Relaxed structures: Y2RuCo

Films of Y2RuCo with (110) faces were cut to different thicknesses. Each has the bulk's composition, and bare surfaces. The in-plane lattice was held at the bulk's, and all atoms relaxed.

Y2RuCo (Fm-3m), relaxed in r2SCAN:
{"group": "Fm-3m", "cell": {"a": 6.726}, "sites": [["Co", "4a", 0, 0, 0], ["Ru", "4b", 0, 0, 0.5], ["Y", "8c", 0.25, 0.25, 0.25]]}

The (110) surface of Y2RuCo (Fm-3m), 7.1 Å film, spin-polarized, relaxed in PBEsol:
12
Lattice="4.7027 0 0 0 6.6506 0 0 0 17.703" pbc="T T F"
Y 0 1.656 6.444
Y 0 4.994 6.444
Ru 2.351 0 6.654
Co 2.351 3.325 6.729
Co 0 0 8.852
Y 2.351 1.652 8.852
Ru 0 3.325 8.852
Y 2.351 4.998 8.852
Ru 2.351 0 11.049
Co 2.351 3.325 10.974
Y 0 1.656 11.259
Y 0 4.994 11.259

The (110) surface of Y2RuCo (Fm-3m), 7.1 Å film, spin-polarized, relaxed in r2SCAN (doubtful):
12
Lattice="4.7564 0 0 0 6.7266 0 0 0 17.703" pbc="T T F"
Y 0 1.659 6.43
Y 0 5.068 6.43
Ru 2.378 0 6.573
Co 2.378 3.363 6.589
Co 0 0 8.852
Y 2.378 1.676 8.852
Ru 0 3.363 8.852
Y 2.378 5.051 8.852
Ru 2.378 0 11.13
Co 2.378 3.363 11.114
Y 0 1.659 11.273
Y 0 5.068 11.273

The (110) surface of Y2RuCo (Fm-3m), 9.4 Å film, spin-polarized, relaxed in PBEsol:
16
Lattice="4.7027 0 0 0 6.6506 0 0 0 20.0545" pbc="T T F"
Y 0 1.653 6.435
Y 0 4.997 6.435
Ru 2.351 0 6.705
Co 2.351 3.325 6.809
Co 0 0 8.715
Ru 0 3.325 8.712
Y 2.351 1.65 8.888
Y 2.351 5.001 8.888
Y 0 1.676 11.166
Y 0 4.975 11.166
Ru 2.351 0 11.343
Co 2.351 3.325 11.339
Co 0 0 13.246
Ru 0 3.325 13.35
Y 2.351 1.672 13.619
Y 2.351 4.979 13.619

The (110) surface of Y2RuCo (Fm-3m), 9.4 Å film, spin-polarized, relaxed in r2SCAN (doubtful):
16
Lattice="4.7564 0 0 0 6.7266 0 0 0 20.0545" pbc="T T F"
Y 0 1.641 6.387
Y 0 5.086 6.387
Ru 2.378 0 6.6
Co 2.378 3.363 6.615
Ru 0 3.363 8.647
Co 0 0 8.73
Y 2.378 1.666 8.855
Y 2.378 5.06 8.855
Y 0 1.697 11.199
Y 0 5.03 11.199
Co 2.378 3.363 11.324
Ru 2.378 0 11.407
Co 0 0 13.439
Ru 0 3.363 13.455
Y 2.378 1.723 13.667
Y 2.378 5.004 13.667

The (110) surface of Y2RuCo (Fm-3m), 11.8 Å film, spin-polarized, relaxed in PBEsol:
20
Lattice="4.7027 0 0 0 6.6506 0 0 0 22.406" pbc="T T F"
Y 0 1.655 6.454
Y 0 4.996 6.454
Ru 2.351 0 6.695
Co 2.351 3.325 6.789
Co 0 0 8.766
Ru 0 3.325 8.759
Y 2.351 1.658 8.873
Y 2.351 4.993 8.873
Ru 2.351 0 11.203
Y 0 1.668 11.203
Co 2.351 3.325 11.203
Y 0 4.983 11.203
Y 2.351 1.658 13.533
Y 2.351 4.993 13.533
Co 0 0 13.64
Ru 0 3.325 13.647
Co 2.351 3.325 15.617
Ru 2.351 0 15.711
Y 0 1.655 15.952
Y 0 4.996 15.952

The (110) surface of Y2RuCo (Fm-3m), 11.8 Å film, spin-polarized, relaxed in r2SCAN (doubtful):
20
Lattice="4.7564 0 0 0 6.7266 0 0 0 22.406" pbc="T T F"
Y 0 1.643 6.347
Y 0 5.083 6.347
Ru 2.378 0 6.543
Co 2.378 3.363 6.551
Ru 0 3.363 8.645
Co 0 0 8.715
Y 2.378 1.673 8.804
Y 2.378 5.053 8.804
Ru 2.378 0 11.203
Y 0 1.688 11.203
Co 2.378 3.363 11.203
Y 0 5.038 11.203
Y 2.378 1.673 13.602
Y 2.378 5.053 13.602
Co 0 0 13.691
Ru 0 3.363 13.761
Ru 2.378 0 15.863
Co 2.378 3.363 15.855
Y 0 1.643 16.059
Y 0 5.083 16.059

The (110) surface of Y2RuCo (Fm-3m), 14.1 Å film, relaxed in PBEsol:
24
Lattice="4.7027 0 0 0 6.6506 0 0 0 24.7575" pbc="T T F"
Y 0 1.66 6.453
Y 0 4.99 6.453
Ru 2.351 0 6.716
Co 2.351 3.325 6.809
Co 0 0 8.755
Ru 0 3.325 8.761
Y 2.351 1.659 8.879
Y 2.351 4.992 8.879
Ru 2.351 0 11.231
Y 0 1.665 11.192
Co 2.351 3.325 11.23
Y 0 4.986 11.192
Co 0 0 13.527
Ru 0 3.325 13.526
Y 2.351 1.661 13.566
Y 2.351 4.99 13.566
Y 0 1.666 15.878
Y 0 4.984 15.878
Ru 2.351 0 15.997
Co 2.351 3.325 16.002
Co 0 0 17.949
Ru 0 3.325 18.041
Y 2.351 1.665 18.305
Y 2.351 4.985 18.305

The (110) surface of Y2RuCo (Fm-3m), 14.1 Å film, relaxed in r2SCAN (doubtful: the cells may be in different spin or electronic states, so their differences needn't come from the stated change):
24
Lattice="4.7564 0 0 0 6.7266 0 0 0 24.7575" pbc="T T F"
Y 0 1.682 6.401
Y 0 5.044 6.401
Ru 2.378 0 6.635
Co 2.378 3.363 6.708
Co 0 0 8.747
Ru 0 3.363 8.738
Y 2.378 1.679 8.835
Y 2.378 5.047 8.835
Ru 2.378 0 11.215
Y 0 1.684 11.181
Co 2.378 3.363 11.213
Y 0 5.043 11.181
Co 0 0 13.544
Ru 0 3.363 13.543
Y 2.378 1.68 13.577
Y 2.378 5.047 13.577
Y 0 1.684 15.923
Y 0 5.042 15.923
Ru 2.378 0 16.019
Co 2.378 3.363 16.01
Co 0 0 18.05
Ru 0 3.363 18.122
Y 2.378 1.681 18.356
Y 2.378 5.045 18.356
